Relaxed structures: YScInN3

Biaxial strain was applied to YScInN3 in the (0001) plane. Positive strain is tensile. The atoms and the rest of the lattice relaxed, so that the only stress is the imposed one.

YScInN3 (P-3m1), relaxed in PBE (VASP):
{"group": "P-3m1", "cell": {"a": 3.343, "c": 16.238}, "sites": [["In", "2d", "1/3", "2/3", 0.4162], ["N", "1a", 0, 0, 0], ["N", "1b", 0, 0, 0.5], ["N", "2d", "1/3", "2/3", 0.177], ["N", "2d", "1/3", "2/3", 0.6681], ["Sc", "2c", 0, 0, 0.2566], ["Y", "2d", "1/3", "2/3", 0.9112]]}

YScInN3 (P-3m1), +1% biaxial strain in the (0001) plane, relaxed in PBE (VASP):
{"group": "P-3m1", "cell": {"a": 3.377, "c": 16.158}, "sites": [["In", "2d", "1/3", "2/3", 0.4162], ["N", "1a", 0, 0, 0], ["N", "1b", 0, 0, 0.5], ["N", "2d", "1/3", "2/3", 0.1769], ["N", "2d", "1/3", "2/3", 0.6681], ["Sc", "2c", 0, 0, 0.2567], ["Y", "2d", "1/3", "2/3", 0.9112]]}

YScInN3 (P-3m1), +2% biaxial strain in the (0001) plane, relaxed in PBE (VASP):
{"group": "P-3m1", "cell": {"a": 3.41, "c": 16.078}, "sites": [["In", "2d", "1/3", "2/3", 0.4162], ["N", "1a", 0, 0, 0], ["N", "1b", 0, 0, 0.5], ["N", "2d", "1/3", "2/3", 0.1768], ["N", "2d", "1/3", "2/3", 0.6682], ["Sc", "2c", 0, 0, 0.2568], ["Y", "2d", "1/3", "2/3", 0.9112]]}

YScInN3 (P-3m1), +3% biaxial strain in the (0001) plane, relaxed in PBE (VASP):
{"group": "P-3m1", "cell": {"a": 3.444, "c": 15.998}, "sites": [["In", "2d", "1/3", "2/3", 0.4162], ["N", "1a", 0, 0, 0], ["N", "1b", 0, 0, 0.5], ["N", "2d", "1/3", "2/3", 0.1767], ["N", "2d", "1/3", "2/3", 0.6683], ["Sc", "2c", 0, 0, 0.2569], ["Y", "2d", "1/3", "2/3", 0.9111]]}

YScInN3 (P-3m1), +3% biaxial strain in the (0001) plane, other dimensions held, relaxed in PBE (VASP):
{"group": "P-3m1", "cell": {"a": 3.444, "c": 16.238}, "sites": [["In", "2d", "1/3", "2/3", 0.4161], ["N", "1a", 0, 0, 0], ["N", "1b", 0, 0, 0.5], ["N", "2d", "1/3", "2/3", 0.1764], ["N", "2d", "1/3", "2/3", 0.6686], ["Sc", "2c", 0, 0, 0.2565], ["Y", "2d", "1/3", "2/3", 0.9113]]}
